Crystal record: V2FeCo3 (C2)

This crystal was derived from VNi2 (Immm) by replacing 75% of the Ni by Co in an ordered pattern, then replacing Ni by Fe.

Structure relaxed by PBEsol in the program VASP. Relaxed separately: the machine-learned potential PET-OMat-S and SOGGA11 (VASP).

Computing times, on virtual CPUs of a shared AMD EPYC server
Method | k-points | One run
PBEsol (VASP) | 10×9×10 | not given
SOGGA11 (VASP) | 10×9×10 | not given
PET-OMat-S | n/a | under 1 s on 1 CPU
PBEsol+DMFT (w2dynamics) | 8×10×10 | 15 min on 16 CPUs
One run is the wall time to compute the 6-atom cell from scratch, at fixed geometry with those k-points, plus any analysis of its bands, orbitals and charges, which differs between methods. DMFT's k-points and times are for primitive cells, which can have fewer atoms, and one run covers its bands and all the iterations of its loop.

SOGGA11 is a GGA of the Minnesota family, which keeps the gradient expansion to second order and was otherwise fitted to molecules. The density of states is a broadened average over interpolated bands, and can be 20% or more from the value at the Fermi level itself. Bulk V2FeCo3 was computed with parallel spins. At its relaxed geometry under PBEsol, one antiparallel start ends about 15 meV per magnetic atom higher, and no other order was tried.

The crystal is monoclinic, C2 (No. 5), with a = 4.288 Å, b = 7.595 Å, c = 4.271 Å, β = 108.7°. Its sites are V 2a (0, 0.004, 0), 2b (0, 0.494, 1/2); Co 2b (0, 0.828, 1/2), 2a (0, 0.331, 0), 2b (0, 0.168, 1/2); Fe 2a (0, 0.675, 0).

Property | Method and value
Formation energy (eV/atom) | PBEsol gives −0.092, PET-OMat-S gives −0.054, SOGGA11 gives −0.080
Spin moment per atom (μB) | PBEsol gives 0.55, SOGGA11 gives 0.59
Volume per atom (Å³) | PBEsol gives 10.98, PET-OMat-S gives 11.50, SOGGA11 gives 12.09
Bulk modulus (GPa) | PET-OMat-S gives 175
Density of states at E_F (states/eV per atom) | PBEsol gives 1.22, SOGGA11 gives 1.40

It has no band gap in PBEsol, and the states at the Fermi level are mainly Co d and V d. Dynamical mean-field theory (PBEsol+DMFT in w2dynamics; U = 7.3 eV and J = 0.88 eV on Co d; U = 6.6 eV and J = 0.82 eV on Fe d; U = 4.9 eV and J = 0.64 eV on V d) describes the paramagnet at 600 K. Such results depend on U and J. The paramagnet is a metal whose quasiparticles are damped, so its mass enhancement is rough. It has a mass enhancement of 1.8 and unscreened d moments of up to 1.1 μB.

At 0 K, PET-OMat-S finds no imaginary vibration in a supercell of 48 atoms.